Relaxed structures: Pb3ZrTi2O9

Biaxial strain was applied to Pb3ZrTi2O9 in the (001) plane. Positive strain is tensile. The atoms and the rest of the lattice relaxed, so that the only stress is the imposed one.

Pb3ZrTi2O9 (P4mm), relaxed in PBEsol (VASP):
{"group": "P4mm", "cell": {"a": 3.953, "c": 12.594}, "sites": [["O", "1b", 0.5, 0.5, 0.0172], ["O", "1b", 0.5, 0.5, 0.3371], ["O", "1b", 0.5, 0.5, 0.6594], ["O", "2c", 0, 0.5, 0.1745], ["O", "2c", 0, 0.5, 0.4962], ["O", "2c", 0, 0.5, 0.8199], ["Pb", "1a", 0, 0, 0.0541], ["Pb", "1a", 0, 0, 0.3726], ["Pb", "1a", 0, 0, 0.6935], ["Ti", "1b", 0.5, 0.5, 0.1956], ["Ti", "1b", 0.5, 0.5, 0.5189], ["Zr", "1b", 0.5, 0.5, 0.8605]]}

Pb3ZrTi2O9 (P4mm), -3% biaxial strain in the (001) plane, relaxed in PBEsol (VASP):
{"group": "P4mm", "cell": {"a": 3.835, "c": 13.668}, "sites": [["O", "1b", 0.5, 0.5, 0.0105], ["O", "1b", 0.5, 0.5, 0.3308], ["O", "1b", 0.5, 0.5, 0.6523], ["O", "2c", 0, 0.5, 0.172], ["O", "2c", 0, 0.5, 0.4925], ["O", "2c", 0, 0.5, 0.8181], ["Pb", "1a", 0, 0, 0.0586], ["Pb", "1a", 0, 0, 0.3776], ["Pb", "1a", 0, 0, 0.7009], ["Ti", "1b", 0.5, 0.5, 0.2023], ["Ti", "1b", 0.5, 0.5, 0.5238], ["Zr", "1b", 0.5, 0.5, 0.8681]]}

Pb3ZrTi2O9 (P4mm), -1.5% biaxial strain in the (001) plane, relaxed in PBEsol (VASP):
{"group": "P4mm", "cell": {"a": 3.894, "c": 13.038}, "sites": [["O", "1b", 0.5, 0.5, 0.0152], ["O", "1b", 0.5, 0.5, 0.3344], ["O", "1b", 0.5, 0.5, 0.6562], ["O", "2c", 0, 0.5, 0.1734], ["O", "2c", 0, 0.5, 0.4943], ["O", "2c", 0, 0.5, 0.819], ["Pb", "1a", 0, 0, 0.0559], ["Pb", "1a", 0, 0, 0.3743], ["Pb", "1a", 0, 0, 0.6964], ["Ti", "1b", 0.5, 0.5, 0.1986], ["Ti", "1b", 0.5, 0.5, 0.521], ["Zr", "1b", 0.5, 0.5, 0.8647]]}

Pb3ZrTi2O9 (P4mm), +1.5% biaxial strain in the (001) plane, relaxed in PBEsol (VASP):
{"group": "P4mm", "cell": {"a": 4.013, "c": 12.302}, "sites": [["O", "1b", 0.5, 0.5, 0.0179], ["O", "1b", 0.5, 0.5, 0.3386], ["O", "1b", 0.5, 0.5, 0.6613], ["O", "2c", 0, 0.5, 0.1751], ["O", "2c", 0, 0.5, 0.4973], ["O", "2c", 0, 0.5, 0.8212], ["Pb", "1a", 0, 0, 0.0533], ["Pb", "1a", 0, 0, 0.372], ["Pb", "1a", 0, 0, 0.6926], ["Ti", "1b", 0.5, 0.5, 0.1931], ["Ti", "1b", 0.5, 0.5, 0.5171], ["Zr", "1b", 0.5, 0.5, 0.857]]}

Pb3ZrTi2O9 (P4mm), +3% biaxial strain in the (001) plane, relaxed in PBEsol (VASP):
{"group": "P4mm", "cell": {"a": 4.072, "c": 12.094}, "sites": [["O", "1b", 0.5, 0.5, 0.0182], ["O", "1b", 0.5, 0.5, 0.3394], ["O", "1b", 0.5, 0.5, 0.6622], ["O", "2c", 0, 0.5, 0.1753], ["O", "2c", 0, 0.5, 0.4978], ["O", "2c", 0, 0.5, 0.8226], ["Pb", "1a", 0, 0, 0.0535], ["Pb", "1a", 0, 0, 0.3722], ["Pb", "1a", 0, 0, 0.6929], ["Ti", "1b", 0.5, 0.5, 0.1911], ["Ti", "1b", 0.5, 0.5, 0.5153], ["Zr", "1b", 0.5, 0.5, 0.8543]]}

Pb3ZrTi2O9 (P4mm), +3% biaxial strain in the (001) plane, other dimensions held, relaxed in PBEsol (VASP):
{"group": "P4mm", "cell": {"a": 4.072, "c": 12.594}, "sites": [["O", "1b", 0.5, 0.5, 0.0138], ["O", "1b", 0.5, 0.5, 0.3346], ["O", "1b", 0.5, 0.5, 0.6572], ["O", "2c", 0, 0.5, 0.1736], ["O", "2c", 0, 0.5, 0.4952], ["O", "2c", 0, 0.5, 0.8209], ["Pb", "1a", 0, 0, 0.0587], ["Pb", "1a", 0, 0, 0.3771], ["Pb", "1a", 0, 0, 0.6992], ["Ti", "1b", 0.5, 0.5, 0.1942], ["Ti", "1b", 0.5, 0.5, 0.5176], ["Zr", "1b", 0.5, 0.5, 0.8585]]}
